Tetragonal Pd4CuAgSn2 from first principles

This crystal was derived from Pd2AuSn (Fm-3m) by making a 2 + 2 superlattice of Au and Ag (001) planes, then replacing Au by Cu.

The geometry is from r2SCAN (VASP, 500 eV cutoff) under symmetry constraints. Single-point runs followed with TASK (VASP). Values from PBEsol (VASP) follow a separate relaxation.

Computing times, on virtual CPUs of a shared Intel Xeon server
Method | k-points | One run
r2SCAN (VASP) | 8×8×3 | 3.7 min on 12 CPUs
PBEsol (VASP) | 8×8×3 | 2.1 min on 6 CPUs
TPSS (VASP) | 8×8×3 | 7.5 min on 6 CPUs
TASK (VASP) | 8×8×3 | 25 min on 8 CPUs
One run is the wall time to compute the 16-atom cell from scratch, at fixed geometry with those k-points, plus any analysis of its bands, orbitals and charges, which differs between methods.

Optical values are for the mean permittivity over polarisations, from direct transitions, broadened by 0.1 eV or more, and lack excitons, local fields and phonons. They have a k-mesh of their own (12×12×4), which can leave them a few per cent off. Free electrons have Gaussian fillings of 0.2 eV here, and an assumed damping of 0.1 eV. In tests on known metals, the reflectance of orange or red light was typically 5 points off, but up to 30 in coloured ones such as copper and gold. In tests on known crystals, the index and extinction at 193 nm were typically 0.1 off, and at times 0.6. TASK is a meta-GGA for band gaps, whose exchange depends strongly on the kinetic energy density, with LDA correlation.

The crystal is tetragonal (P4/nmm). Its primitive cell in POSCAR format:
Pd4CuAgSn2
1.0
0 -4.453 0
-4.453 0 0
0 0 -12.9994
Pd Sn Ag Cu
8 4 2 2
Direct
0 0.5 0.875
0 0.5 0.375
0.5 0 0.1369
0.5 0 0.6131
0.5 0 0.875
0.5 0 0.375
0 0.5 0.1369
0 0.5 0.6131
0.5 0.5 0.0052
0.5 0.5 0.4945
0 0 0.2555
0 0 0.7448
0 0 0.0047
0.5 0.5 0.7453
0 0 0.4956
0.5 0.5 0.2544

Property | r2SCAN | PBEsol | TASK
Formation energy (eV/atom) | −0.383 | −0.417 | n/a
Volume per atom (Å³) | 16.11 | 15.72 | n/a
Reflectance at 589 nm (%) | 58.4 | 54.3 | 63.8
Refractive index at 589 nm | 1.19 | 1.36 | 1.04
Extinction coefficient at 193 nm | 1.64 | 1.87 | 1.60

It has no band gap in r2SCAN. In GPAW, PBEsol gives a reflectance at 589 nm of 59.1% (while in VASP it gives 54.3%) and a refractive index at 589 nm of 1.22 (while in VASP it gives 1.36). The machine-learned potential PET-OMat-S has no result, as it relaxes the parent to another structure.